Relaxed structures: Cd3SeTe2

In Cd3SeTe2, every Cd atom was replaced by Mg or Hg. Each began in the structure of Cd3SeTe2, and the atoms and the lattice relaxed within its symmetry.

Cd3SeTe2 (C222), relaxed in LDA (GPAW):
{"group": "C222", "cell": {"a": 4.434, "b": 7.451, "c": 9.895}, "sites": [["Cd", "2c", 0, 0.5, 0.5], ["Cd", "4k", 0.25, 0.25, 0.1547], ["Se", "2b", 0, 0.5, 0], ["Te", "4k", 0.25, 0.25, 0.6748]]}

Mg3SeTe2 (C222), relaxed in LDA (GPAW):
{"group": "C222", "cell": {"a": 4.327, "b": 7.211, "c": 10.115}, "sites": [["Mg", "2c", 0, 0.5, 0.5], ["Mg", "4k", 0.25, 0.25, 0.1535], ["Se", "2b", 0, 0.5, 0], ["Te", "4k", 0.25, 0.25, 0.6754]]}

Hg3SeTe2 (C222), unstable to distortion according to a learned potential, relaxed in LDA (GPAW):
{"group": "C222", "cell": {"a": 4.498, "b": 7.565, "c": 9.859}, "sites": [["Hg", "2c", 0, 0.5, 0.5], ["Hg", "4k", 0.25, 0.25, 0.1556], ["Se", "2b", 0, 0.5, 0], ["Te", "4k", 0.25, 0.25, 0.6747]]}

Hg3SeTe2 (C222), held on the lattice of Cd3SeTe2, relaxed in r2SCAN (VASP):
{"group": "C222", "cell": {"a": 4.528, "b": 7.612, "c": 10.266}, "sites": [["Hg", "2c", 0, 0.5, 0.5], ["Hg", "4k", 0.25, 0.25, 0.1557], ["Se", "2b", 0, 0.5, 0], ["Te", "4k", 0.25, 0.25, 0.6744]]}

Hg3SeTe2 (C222), held on the lattice of Cd3SeTe2, relaxed in PBE (VASP):
{"group": "C222", "cell": {"a": 4.586, "b": 7.698, "c": 10.3}, "sites": [["Hg", "2c", 0, 0.5, 0.5], ["Hg", "4k", 0.25, 0.25, 0.1558], ["Se", "2b", 0, 0.5, 0], ["Te", "4k", 0.25, 0.25, 0.6745]]}

Hg3SeTe2 (C222), held on the lattice of Cd3SeTe2, relaxed in LDA (GPAW):
{"group": "C222", "cell": {"a": 4.434, "b": 7.45, "c": 9.895}, "sites": [["Hg", "2c", 0, 0.5, 0.5], ["Hg", "4k", 0.25, 0.25, 0.1558], ["Se", "2b", 0, 0.5, 0], ["Te", "4k", 0.25, 0.25, 0.6747]]}
